Relaxed structures from a DFT study of SnO2 (P42/mnm) with Ta on 3.12% of the Sn sites (8.6×10²⁰ cm⁻³); periodic array of neutral dopants, at the undoped r2SCAN lattice

They can include metastable forms, forms that only their symmetry keeps from distorting, and reference structures, such as a clean host or a free molecule. Many lattices were held, and may come from another functional.

A doped cell (64 O, 31 Sn and 1 Ta atoms), relaxed in r2SCAN on the undoped crystal's lattice:
96
Lattice="9.5187 0 6.4018 0 9.5187 6.4018 -9.5187 0 6.4018" pbc="T T T"
Ta 0 0 0
O -0.909 0.909 1.524
Sn -4.759 0 3.201
Sn 0 0 3.213
Sn 4.759 0 3.201
O -3.29 1.444 3.192
O 1.443 1.443 3.183
O -1.444 3.29 3.192
Sn 0 4.759 3.201
O -5.695 0.921 4.807
O -0.926 0.926 4.798
O 3.83 0.922 4.797
Sn -2.38 2.38 4.801
Sn 2.377 2.377 4.803
O 0.922 3.83 4.797
O -0.921 5.695 4.807
Sn 0 0 6.402
Sn 4.752 0.002 6.402
O -8.102 1.417 6.402
O -3.304 1.455 6.402
O 1.452 1.452 6.402
O 6.212 1.456 6.402
O -6.221 3.297 6.402
O -1.455 3.304 6.402
O 3.304 3.304 6.402
Sn -4.759 4.759 6.402
Sn 0.002 4.752 6.402
Sn 4.759 4.759 6.402
O -3.297 6.221 6.402
O 1.455 6.212 6.402
O -1.417 8.102 6.402
O 0.909 8.61 7.926
O -5.695 0.921 7.997
O -0.926 0.926 8.006
O 3.83 0.922 8.006
Sn -7.131 2.388 8.006
Sn -2.38 2.38 8.002
Sn 2.377 2.377 8.001
Sn 7.125 2.393 7.998
O -3.835 3.835 8.002
O 0.922 3.83 8.006
O 5.681 3.838 8.004
O -5.684 5.684 8.002
O -0.921 5.695 7.997
O 3.838 5.681 8.004
Sn -2.388 7.131 8.006
Sn 2.393 7.125 7.998
Sn 0 0 9.59
O -3.29 1.444 9.611
O 1.443 1.443 9.621
O -6.216 3.302 9.606
O -1.444 3.29 9.611
O 3.302 3.302 9.6
Sn -4.759 4.759 9.602
Sn 0 4.759 9.603
Sn 4.759 4.759 9.603
O -3.302 6.216 9.606
O 1.444 6.229 9.594
O 6.216 6.216 9.6
O -1.443 8.075 9.585
O 3.29 8.075 9.594
Sn -2.393 2.393 11.207
Sn 2.388 2.388 11.199
O -3.838 3.838 11.201
O 0.921 3.824 11.208
O 5.684 3.835 11.203
O -5.681 5.681 11.202
O -0.922 5.688 11.199
O 3.835 5.684 11.203
Sn -7.125 7.125 11.207
Sn -2.377 7.141 11.204
Sn 2.38 7.138 11.203
Sn 7.131 7.131 11.199
O -3.83 8.596 11.199
O 0.926 8.592 11.199
O 5.695 8.597 11.208
O -0.909 0.909 11.279
O -1.456 3.306 12.804
Sn -0.002 4.766 12.804
O -3.304 6.215 12.804
O 1.455 6.214 12.804
O -6.212 8.063 12.804
O -1.452 8.067 12.804
O 3.304 8.064 12.804
Sn -4.752 9.517 12.804
O 0.921 3.824 14.399
O -0.922 5.688 14.408
Sn -2.377 7.141 14.403
Sn 2.38 7.138 14.404
O -3.83 8.596 14.408
O 0.926 8.592 14.408
O 5.695 8.597 14.399
O 1.444 6.229 16.013
O -1.443 8.075 16.022
O 3.29 8.075 16.013
O 0.909 8.61 17.681
